Tetragonal Ag4SnSe5 from first principles

The starting structure is a calculated one from the Alexandria database (agm003659544).

Our DFT code relaxed the cell in r2SCAN, with our DFT code's soft PAW datasets, plane waves to 500 eV, Gaussian smearing of 0.1 eV. That geometry also served for the hybrid HSE06 (our DFT code). A copy was also relaxed with PBEsol (our DFT code) and the machine-learned potential MACE-MPA-0.

Computing times, on virtual CPUs of a shared AMD EPYC server
Method | k-points | One run
r2SCAN (our DFT code) | 6×6×6 | 74 s on 1 CPU
r2SCAN (VASP) | 6×6×6 | not given
PBEsol (our DFT code) | 6×6×6 | 51 s on 1 CPU
r2SCAN (our DFT code, second run) | 6×6×6 | 60 s on 2 CPUs
HSE06 (our DFT code) | 6×6×6 | 66 s on 8 CPUs
HISS (our DFT code) | 6×6×6 | 80 s on 8 CPUs
MACE-MPA-0 | n/a | under 1 s on 1 CPU
One run is the wall time to compute the 10-atom cell from scratch, at fixed geometry with those k-points, plus any analysis of its bands, orbitals and charges, which differs between methods.

HSE06 tends to make a metal's bands too wide and its moments too large, so a GGA is often nearer to measurement. The density of states is a broadened average over interpolated bands, and can be 20% or more from the value at the Fermi level itself.

The crystal is tetragonal (I4/m). Its primitive cell in extended XYZ format, in Å:
10
Lattice="-4.4421 4.4421 2.7613 4.4421 -4.4421 2.7613 4.4421 4.4421 -2.7613" pbc="T T T"
Se 0 0 2.761
Se 6.286 0.675 0
Se -1.844 3.767 2.761
Se 0.675 2.598 0
Se 3.767 1.844 2.761
Ag 3.479 1.853 0
Ag 0.963 2.589 2.761
Ag 1.853 5.405 0
Ag 2.589 -0.963 2.761
Sn 0 0 0

Property | r2SCAN | HSE06 | PBEsol | MACE-MPA-0
Formation energy (eV/atom) | −0.193 | n/a | −0.136 | −0.141
Volume per atom (Å³) | 21.79 | n/a | 20.69 | 22.09
Bulk modulus (GPa) | n/a | n/a | 76 | 53
Density of states at E_F (states/eV per atom) | 0.36 | 0.28 | 0.46 | n/a
Shear modulus (GPa) | n/a | n/a | 25 | 19
Debye temperature from elasticity (K) | n/a | n/a | 220 | 193
Highest phonon at Γ (cm⁻¹) | n/a | n/a | 169 | 140

It has no band gap in r2SCAN, and the states at the Fermi level are mainly Se p and Ag d. It has none in HSE06 or HISS either.

At 0 K, PBEsol finds no imaginary vibration at the zone centre, though MACE-MPA-0 finds a vibration that is very soft or unstable.